Relaxed structures: Mg3ZnIn2

One point defect at a time was put into Mg3ZnIn2: In vacancy; Mg-on-In antisite. The perfect cell has 24 atoms. Its lattice was held, and the atoms relaxed.

Mg3ZnIn2 (P4/mmm), relaxed in r2SCAN (VASP):
{"group": "P4/mmm", "cell": {"a": 3.148, "c": 12.669}, "sites": [["In", "2h", 0.5, 0.5, 0.1776], ["Mg", "1a", 0, 0, 0], ["Mg", "2g", 0, 0, 0.3583], ["Zn", "1d", 0.5, 0.5, 0.5]]}

Mg3ZnIn2 (P4/mmm), relaxed in PBEsol (VASP):
{"group": "P4/mmm", "cell": {"a": 3.139, "c": 12.644}, "sites": [["In", "2h", 0.5, 0.5, 0.1775], ["Mg", "1a", 0, 0, 0], ["Mg", "2g", 0, 0, 0.3577], ["Zn", "1d", 0.5, 0.5, 0.5]]}

A neutral In vacancy in Mg3ZnIn2 (P4/mmm), 24-atom cell, relaxed in r2SCAN (VASP):
{"group": "I4mm", "cell": {"a": 6.295, "c": 25.337}, "sites": [["In", "2a", 0, 0, 0.1631], ["In", "2a", 0, 0, 0.6638], ["In", "2a", 0, 0, 0.8395], ["In", "4b", 0, 0.5, 0.1612], ["In", "4b", 0, 0.5, 0.3386], ["Mg", "8c", 0.2478, 0.2478, 0.2524], ["Mg", "8c", 0.2489, 0.2489, 0.4276], ["Mg", "8c", 0.2498, 0.2498, 0.5701], ["Zn", "2a", 0, 0, 0.4972], ["Zn", "2a", 0, 0, 0.9987], ["Zn", "4b", 0, 0.5, 0.4994]]}

A neutral In vacancy in Mg3ZnIn2 (P4/mmm), 24-atom cell, relaxed in PBEsol (VASP):
{"group": "I4mm", "cell": {"a": 6.278, "c": 25.287}, "sites": [["In", "2a", 0, 0, 0.1628], ["In", "2a", 0, 0, 0.6639], ["In", "2a", 0, 0, 0.8395], ["In", "4b", 0, 0.5, 0.1614], ["In", "4b", 0, 0.5, 0.3387], ["Mg", "8c", 0.2472, 0.2472, 0.2525], ["Mg", "8c", 0.2481, 0.2481, 0.4272], ["Mg", "8c", 0.2498, 0.2498, 0.5703], ["Zn", "2a", 0, 0, 0.4976], ["Zn", "2a", 0, 0, 0.9984], ["Zn", "4b", 0, 0.5, 0.4992]]}

A neutral Mg-on-In antisite in Mg3ZnIn2 (P4/mmm), 24-atom cell, relaxed in r2SCAN (VASP):
{"group": "I4mm", "cell": {"a": 6.295, "c": 25.337}, "sites": [["In", "2a", 0, 0, 0.1612], ["In", "2a", 0, 0, 0.6617], ["In", "2a", 0, 0, 0.8389], ["In", "4b", 0, 0.5, 0.1607], ["In", "4b", 0, 0.5, 0.3389], ["Mg", "2a", 0, 0, 0.3397], ["Mg", "8c", 0.2492, 0.2492, 0.9294], ["Mg", "8c", 0.2495, 0.2495, 0.2503], ["Mg", "8c", 0.2497, 0.2497, 0.5703], ["Zn", "2a", 0, 0, 0.499], ["Zn", "2a", 0, 0, 0.9998], ["Zn", "4b", 0, 0.5, 0.0001]]}

A neutral Mg-on-In antisite in Mg3ZnIn2 (P4/mmm), 24-atom cell, relaxed in PBEsol (VASP):
{"group": "I4mm", "cell": {"a": 6.278, "c": 25.287}, "sites": [["In", "2a", 0, 0, 0.1612], ["In", "2a", 0, 0, 0.6617], ["In", "2a", 0, 0, 0.8389], ["In", "4b", 0, 0.5, 0.1607], ["In", "4b", 0, 0.5, 0.3389], ["Mg", "2a", 0, 0, 0.3396], ["Mg", "8c", 0.2493, 0.2493, 0.9292], ["Mg", "8c", 0.2496, 0.2496, 0.2501], ["Mg", "8c", 0.2498, 0.2498, 0.5706], ["Zn", "2a", 0, 0, 0.4992], ["Zn", "2a", 0, 0, 0.9999], ["Zn", "4b", 0, 0.5, 0.0002]]}
